Relaxed structures: MnP

The outermost plane of P on both faces of a (100) film of MnP was replaced by B, As or Te. The film has 16 atoms in its cell. They relaxed, at the in-plane lattice that an earlier step gave it.

A (100) film of MnP, about 10 Å thick, spin-polarized, relaxed in PBEsol:
16
Lattice="3.0715 0 0 0 5.7962 0 0 0 22.6217" pbc="T T F"
P 2.304 5.418 6.55
Mn 2.304 1.726 7.465
Mn 0.768 4.023 7.471
P 0.768 0.371 8.373
P 2.304 3.305 9.063
Mn 2.304 1.147 9.987
Mn 0.768 4.677 10.047
P 0.768 2.52 10.975
P 2.304 5.418 11.647
Mn 2.304 1.779 12.575
Mn 0.768 4.045 12.635
P 0.768 0.407 13.559
P 2.304 3.269 14.249
Mn 2.304 1.125 15.151
Mn 0.768 4.624 15.157
P 0.768 2.52 16.071

A (100) film of MnP, about 10 Å thick, with B for the outermost P, spin-polarized, relaxed in PBEsol:
16
Lattice="3.0715 0 0 0 5.7962 0 0 0 22.5222" pbc="T T F"
B 2.304 5.4 7.097
Mn 2.304 1.699 7.402
Mn 0.768 4.033 7.4
P 0.768 0.334 8.246
P 2.304 3.32 8.982
Mn 2.304 1.159 9.935
Mn 0.768 4.7 10.022
P 0.768 2.539 10.917
P 2.304 5.437 11.605
Mn 2.304 1.802 12.5
Mn 0.768 4.057 12.587
P 0.768 0.422 13.541
P 2.304 3.232 14.276
Mn 2.304 1.135 15.122
Mn 0.768 4.598 15.12
B 0.768 2.502 15.425

A (100) film of MnP, about 10 Å thick, with As for the outermost P, spin-polarized, relaxed in PBEsol:
16
Lattice="3.0715 0 0 0 5.7962 0 0 0 22.5222" pbc="T T F"
As 2.304 5.396 6.188
Mn 2.304 1.753 7.377
Mn 0.768 4.011 7.424
P 0.768 0.387 8.325
P 2.304 3.3 9.014
Mn 2.304 1.139 9.931
Mn 0.768 4.679 9.994
P 0.768 2.519 10.929
P 2.304 5.417 11.593
Mn 2.304 1.781 12.528
Mn 0.768 4.038 12.592
P 0.768 0.402 13.508
P 2.304 3.285 14.197
Mn 2.304 1.113 15.098
Mn 0.768 4.651 15.145
As 0.768 2.498 16.334

A (100) film of MnP, about 10 Å thick, with Te for the outermost P, spin-polarized, relaxed in PBEsol:
16
Lattice="3.0715 0 0 0 5.7962 0 0 0 22.5222" pbc="T T F"
Te 2.304 5.406 5.598
Mn 2.304 1.69 7.344
Mn 0.768 4.097 7.359
P 0.768 0.407 8.394
P 2.304 3.295 8.946
Mn 2.304 1.131 9.946
Mn 0.768 4.649 9.996
P 0.768 2.51 10.928
P 2.304 5.408 11.594
Mn 2.304 1.751 12.527
Mn 0.768 4.029 12.576
P 0.768 0.397 13.577
P 2.304 3.305 14.128
Mn 2.304 1.199 15.163
Mn 0.768 4.588 15.178
Te 0.768 2.508 16.924
